Computed properties of KAgBr2 (Pmmn)

KAgBr2 was modelled from KBr (Fm-3m) by making a 2 + 2 superlattice of K and Ag (110) planes.

PBEsol: plane-wave DFT (VASP), gave the structure
PET-OMat-S+D3(BJ): machine-learned potential, relaxed for itself
TPSS: meta-GGA DFT (Quantum ESPRESSO), at the PBEsol geometry

Computing times, on virtual CPUs of a shared Intel Xeon server
Method | k-points | One run
PBEsol (VASP) | 6×4×3 | not given
TPSS (Quantum ESPRESSO) | 6×4×3 | 6.8 min on 2 CPUs
PET-OMat-S+D3(BJ) | n/a | under 1 s on 1 CPU
One run is the wall time to compute the 8-atom cell from scratch, at fixed geometry with those k-points, plus any analysis of its bands, orbitals and charges, which differs between methods.

A machine-learned potential finds that this structure, once disturbed, distorts and gains at least 23 meV per atom. The formation energy's elemental references include the Br2 molecule.

Band gap (eV): PBEsol gives 1.92, TPSS gives 2.30
Formation energy (eV/atom): PBEsol gives −1.082, PET-OMat-S+D3(BJ) gives −1.211
Volume per atom (Å³): PBEsol gives 28.37, PET-OMat-S+D3(BJ) gives 28.89
Harmonic-mean electron mass (m_e): PBEsol gives 0.296
Mean electronic permittivity: PBEsol gives 3.86

In PBEsol the gap is indirect; the valence edge is mainly Ag d and Br p; the conduction edge is mainly Ag s and Br s.

At 0 K, PBEsol finds it unstable, with imaginary vibration at the zone centre (down to 52i cm⁻¹).

The crystal is orthorhombic, Pmmn (No. 59, origin choice 1), with a = 4.205 Å, b = 6.277 Å, c = 8.598 Å. Its sites are Ag 2a (0, 0, 0.875); K 2a (0, 0, 0.357); Br 2b (1/2, 0, 0.083), 2b (0, 1/2, 0.349). K has 6 Br at 3.14 to 3.29 Å; Ag has 6 Br at 2.75 to 3.16 Å.